Crystal record: La2RuAlO6 (P4/mmm)

La2RuAlO6 was built from La2FeAlO6 (P4/mmm; itself made from LaAlO3 by substitution) by replacing Fe by Ru.

How was it computed?
The geometry is from PBE (our DFT code, 420 eV cutoff) under symmetry constraints. Single-point runs followed with LDA (VASP). Values from the machine-learned potential PET-OMat-S and r2SCAN (our DFT code) follow a separate relaxation.

Computing times, on virtual CPUs of a shared Intel Xeon (Granite Rapids) server
Method | k-points | One run
PBE (our DFT code) | 8×8×4 | 2.5 min on 1 CPU
LDA (VASP) | 8×8×4 | not given
r2SCAN (our DFT code) | 8×8×4 | 1.8 min on 2 CPUs
HSE06 (our DFT code) | 4×4×2 | 5.3 min on 1 CPU
PET-OMat-S | n/a | under 1 s on 1 CPU
One run is the wall time to compute the 10-atom cell from scratch, at fixed geometry with those k-points, plus any analysis of its bands, orbitals and charges, which differs between methods.

A machine-learned potential finds that this structure, once disturbed, distorts and gains at least 74 meV per atom. The density of states is a broadened average over interpolated bands, and can be 20% or more from the value at the Fermi level itself. The spins were started parallel, and another order may lie lower.

Where are the atoms?
The crystal is tetragonal (P4/mmm). Its primitive cell in POSCAR format:
La2RuAlO6
1.0
3.9018 0 0
0 3.9018 0
0 0 7.7834
O Al Ru La
6 1 1 2
Direct
0.5 0 0
0 0.5 0
0 0 0.2614
0.5 0 0.5
0 0.5 0.5
0 0 0.7386
0 0 0.5
0 0 0
0.5 0.5 0.2537
0.5 0.5 0.7463

What does the calculation predict?
Formation energy (eV/atom): PBE gives −2.599, r2SCAN gives −2.920
Spin moment per atom (μB): PBE gives 0.08, r2SCAN gives 0.10, LDA gives 0.00
Volume per atom (Å³): PBE gives 11.85, PET-OMat-S gives 11.83, r2SCAN gives 11.66
Bulk modulus (GPa): PET-OMat-S gives 186
Density of states at E_F (states/eV per atom): PBE gives 0.29, r2SCAN gives 0.16, LDA gives 0.42
Highest phonon at Γ (cm⁻¹): PBE gives 720, PET-OMat-S gives 725

It has no band gap in PBE, and the states at the Fermi level are mainly Ru d and O p.

What is known of its stability?
At 0 K, PBE finds it unstable, with imaginary vibration at the zone centre (down to 113i cm⁻¹).